Ba2Ag4InSn3 (P-4m2)

The starting structure is a calculated one from the Alexandria database (agm004525989).

We optimised the atoms and lattice with plane-wave r2SCAN in our DFT code, keeping the symmetry. For comparison we relaxed it with the hybrid HSE06 (our DFT code), PBEsol (our DFT code) and r2SCAN+rVV10+SOC (our DFT code).

Computing times, on virtual CPUs of a shared AMD EPYC server
Method | k-points | One run
r2SCAN (our DFT code) | 7×7×3 | 98 s on 1 CPU
PBEsol (our DFT code) | 7×7×3 | 56 s on 1 CPU
r2SCAN+rVV10+SOC (our DFT code) | 7×7×3 | 2.1 min on 2 CPUs
MS-B86bl (VASP) | 7×7×3 | not given
HSE06 (our DFT code) | 7×7×3 | 59 s on 8 CPUs
HSE03 (our DFT code) | 7×7×3 | 66 s on 8 CPUs
One run is the wall time to compute the 10-atom cell from scratch, at fixed geometry with those k-points, plus any analysis of its bands, orbitals and charges, which differs between methods.

HSE06 tends to make a metal's bands too wide and its moments too large, so a GGA is often nearer to measurement. The density of states is a broadened average over interpolated bands, and can be 20% or more from the value at the Fermi level itself.

The crystal is tetragonal (P-4m2). Its primitive cell in POSCAR format:
Ba2Ag4InSn3
1.0
4.8194 0 0
0 4.8194 0
0 0 11.5258
Ag In Sn Ba
4 1 3 2
Direct
0 0 0
0.5 0.5 0
0 0.5 0.6331
0.5 0 0.3669
0.5 0.5 0.5
0 0 0.5
0 0.5 0.8742
0.5 0 0.1258
0 0.5 0.2426
0.5 0 0.7574

At 0 K, PBEsol finds no imaginary vibration at the zone centre.

Property | r2SCAN | HSE06 | PBEsol | r2SCAN+rVV10+SOC
Formation energy (eV/atom) | −0.409 | −0.390 | −0.417 | −0.422
Volume per atom (Å³) | 26.77 | 27.01 | 25.76 | 26.21
Bulk modulus (GPa) | 53 | 49 | 58 | n/a
Density of states at E_F (states/eV per atom) | 0.45 | 0.41 | 0.47 | 0.45
Shear modulus (GPa) | 21 | 22 | 18 | n/a
Debye temperature from elasticity (K) | 188 | 193 | 173 | n/a
Highest phonon at Γ (cm⁻¹) | n/a | 148 | 160 | n/a

It has no band gap in r2SCAN. It has none in HSE06 or HSE03 either.